Relaxed structures: ErAgS2

In ErAgS2, every Er atom was replaced by Gd, Dy or Lu. Each began in the structure of ErAgS2, and the atoms and the lattice relaxed within its symmetry.

ErAgS2 (I41md), spin-polarized, unstable to distortion according to a learned potential, relaxed in PBEsol (VASP):
{"group": "I4_1md", "cell": {"a": 5.326, "c": 11.479}, "sites": [["Ag", "4a", 0, 0, 0.7785], ["Er", "4a", 0, 0, 0.2796], ["S", "4a", 0, 0, 0.0403], ["S", "4a", 0, 0, 0.519]]}

ErAgS2 (I41md), spin-polarized, unstable to distortion according to a learned potential, relaxed in r2SCAN (our DFT code):
{"group": "I4_1md", "cell": {"a": 5.377, "c": 11.893}, "sites": [["Ag", "4a", 0, 0, 0.7571], ["Er", "4a", 0, 0, 0.2857], ["S", "4a", 0, 0, 0.0573], ["S", "4a", 0, 0, 0.5173]]}

GdAgS2 (I41md), spin-polarized, unstable to distortion according to a learned potential, relaxed in r2SCAN (our DFT code):
{"group": "I4_1md", "cell": {"a": 5.467, "c": 12.027}, "sites": [["Ag", "4a", 0, 0, 0.7493], ["Gd", "4a", 0, 0, 0.2878], ["S", "4a", 0, 0, 0.0594], ["S", "4a", 0, 0, 0.5209]]}

LuAgS2 (I41md), unstable to distortion according to a learned potential, relaxed in r2SCAN (our DFT code):
{"group": "I4_1md", "cell": {"a": 5.335, "c": 11.827}, "sites": [["Ag", "4a", 0, 0, 0.7511], ["Lu", "4a", 0, 0, 0.2874], ["S", "4a", 0, 0, 0.0627], ["S", "4a", 0, 0, 0.5162]]}
